Relaxed structures: Zr2PtNi3Si4

One point defect at a time was put into Zr2PtNi3Si4: Ni vacancy (4-fold site); Zr vacancy; Si-on-Pt antisite. The perfect cell has 40 atoms. Its lattice was held, and the atoms relaxed.

A neutral Ni vacancy (4-fold site) in Zr2PtNi3Si4 (P-4m2), 40-atom cell, relaxed in r2SCAN:
{"group": "I-4m2", "cell": {"a": 7.776, "c": 18.672}, "sites": [["Ni", "2b", 0, 0, 0.5], ["Ni", "4f", 0, 0.5, 0.0007], ["Ni", "8i", 0, 0.2491, 0.3097], ["Ni", "8i", 0, 0.2513, 0.8111], ["Pt", "8g", 0.2473, 0.2473, 0.5], ["Si", "2c", 0, 0.5, 0.25], ["Si", "2d", 0, 0.5, 0.75], ["Si", "4e", 0, 0, 0.2498], ["Si", "8h", 0.2488, 0.2512, 0.75], ["Si", "8i", 0, 0.2358, 0.9308], ["Si", "8i", 0, 0.2504, 0.4271], ["Zr", "8i", 0, 0.2471, 0.132], ["Zr", "8i", 0, 0.2525, 0.6299]]}

A neutral Ni vacancy (4-fold site) in Zr2PtNi3Si4 (P-4m2), 40-atom cell, relaxed in PBEsol:
{"group": "I-4m2", "cell": {"a": 7.751, "c": 18.594}, "sites": [["Ni", "2b", 0, 0, 0.5], ["Ni", "4f", 0, 0.5, 0.0004], ["Ni", "8i", 0, 0.2488, 0.3095], ["Ni", "8i", 0, 0.2515, 0.8117], ["Pt", "8g", 0.2471, 0.2471, 0.5], ["Si", "2c", 0, 0.5, 0.25], ["Si", "2d", 0, 0.5, 0.75], ["Si", "4e", 0, 0, 0.2495], ["Si", "8h", 0.2483, 0.2517, 0.75], ["Si", "8i", 0, 0.2329, 0.9311], ["Si", "8i", 0, 0.2507, 0.4268], ["Zr", "8i", 0, 0.2483, 0.1319], ["Zr", "8i", 0, 0.2521, 0.6296]]}

A neutral Zr vacancy in Zr2PtNi3Si4 (P-4m2), 40-atom cell, relaxed in r2SCAN:
39
Lattice="0 7.7757 0 -7.7757 0 0 3.8879 3.8879 9.3358" pbc="T T T"
Ni -3.888 3.897 0.015
Pt -5.832 5.832 0.025
Pt -1.944 5.832 0.025
Ni -3.888 7.766 0.015
Si -5.862 3.862 1.368
Si -1.914 3.862 1.368
Si -5.862 7.802 1.368
Si -1.914 7.802 1.368
Zr -3.888 5.832 2.431
Zr -3.888 1.944 2.48
Zr 0 5.832 2.486
Ni -5.807 3.916 3.55
Ni -1.968 3.916 3.55
Ni -5.807 7.747 3.55
Ni -1.968 7.747 3.55
Si -1.911 1.944 4.616
Si 1.911 1.944 4.616
Si 0 3.86 4.622
Si 0 7.804 4.622
Si -3.888 3.882 4.687
Si -1.935 5.832 4.693
Si 1.935 5.832 4.693
Si -3.888 7.781 4.687
Ni -3.888 5.832 5.794
Ni 0 5.832 5.789
Ni -3.888 9.72 5.774
Ni 0 9.72 5.824
Zr -1.928 3.862 6.872
Zr 1.928 3.862 6.872
Zr -1.928 7.801 6.872
Zr 1.928 7.801 6.872
Si -3.888 5.832 7.991
Si 0 5.832 7.975
Si -3.888 9.72 7.966
Si 0 9.72 8.004
Pt -1.926 5.832 9.33
Pt 1.926 5.832 9.33
Ni -3.888 7.801 9.306
Ni -3.888 11.639 9.306

A neutral Zr vacancy in Zr2PtNi3Si4 (P-4m2), 40-atom cell, relaxed in PBEsol:
39
Lattice="0 7.7506 0 -7.7506 0 0 3.8753 3.8753 9.2968" pbc="T T T"
Ni -3.875 3.884 0.017
Pt -5.813 5.813 0.026
Pt -1.937 5.813 0.026
Ni -3.875 7.742 0.017
Si -5.847 3.847 1.364
Si -1.904 3.847 1.364
Si -5.847 7.778 1.364
Si -1.904 7.778 1.364
Zr -3.875 5.813 2.415
Zr -3.875 1.938 2.461
Zr 0 5.813 2.468
Ni -5.789 3.904 3.535
Ni -1.962 3.904 3.535
Ni -5.789 7.722 3.535
Ni -1.962 7.722 3.535
Si -1.908 1.938 4.598
Si 1.908 1.938 4.598
Si 0 3.85 4.605
Si 0 7.776 4.605
Si -3.875 3.87 4.667
Si -1.929 5.813 4.673
Si 1.929 5.813 4.673
Si -3.875 7.756 4.667
Ni -3.875 5.813 5.769
Ni 0 5.813 5.765
Ni -3.875 9.688 5.75
Ni 0 9.688 5.799
Zr -1.923 3.851 6.851
Zr 1.923 3.851 6.851
Zr -1.923 7.775 6.851
Zr 1.923 7.775 6.851
Si 0 5.813 7.939
Si -3.875 9.688 7.93
Si -3.875 5.813 7.954
Si 0 9.688 7.969
Pt -1.92 5.813 9.289
Pt 1.92 5.813 9.289
Ni -3.875 7.777 9.262
Ni -3.875 11.6 9.262

A neutral Si-on-Pt antisite in Zr2PtNi3Si4 (P-4m2), 40-atom cell, relaxed in r2SCAN:
{"group": "I-4m2", "cell": {"a": 7.776, "c": 18.672}, "sites": [["Ni", "8g", 0.2395, 0.2395, 0], ["Ni", "8i", 0, 0.2487, 0.191], ["Ni", "8i", 0, 0.2508, 0.6887], ["Pt", "2b", 0, 0, 0.5], ["Pt", "4f", 0, 0.5, 0.0003], ["Si", "2a", 0, 0, 0], ["Si", "2c", 0, 0.5, 0.25], ["Si", "2d", 0, 0.5, 0.75], ["Si", "4e", 0, 0, 0.2517], ["Si", "8h", 0.2485, 0.2515, 0.75], ["Si", "8i", 0, 0.2504, 0.5711], ["Si", "8i", 0, 0.2523, 0.0741], ["Zr", "8i", 0, 0.2458, 0.8696], ["Zr", "8i", 0, 0.2488, 0.3684]]}

A neutral Si-on-Pt antisite in Zr2PtNi3Si4 (P-4m2), 40-atom cell, relaxed in PBEsol:
{"group": "I-4m2", "cell": {"a": 7.751, "c": 18.594}, "sites": [["Ni", "8g", 0.2408, 0.2408, 0], ["Ni", "8i", 0, 0.2487, 0.191], ["Ni", "8i", 0, 0.2508, 0.6887], ["Pt", "2b", 0, 0, 0.5], ["Pt", "4f", 0, 0.5, 0.0001], ["Si", "2a", 0, 0, 0], ["Si", "2c", 0, 0.5, 0.25], ["Si", "2d", 0, 0.5, 0.75], ["Si", "4e", 0, 0, 0.2517], ["Si", "8h", 0.2486, 0.2514, 0.75], ["Si", "8i", 0, 0.2504, 0.5713], ["Si", "8i", 0, 0.2526, 0.0742], ["Zr", "8i", 0, 0.2457, 0.8699], ["Zr", "8i", 0, 0.2489, 0.3688]]}
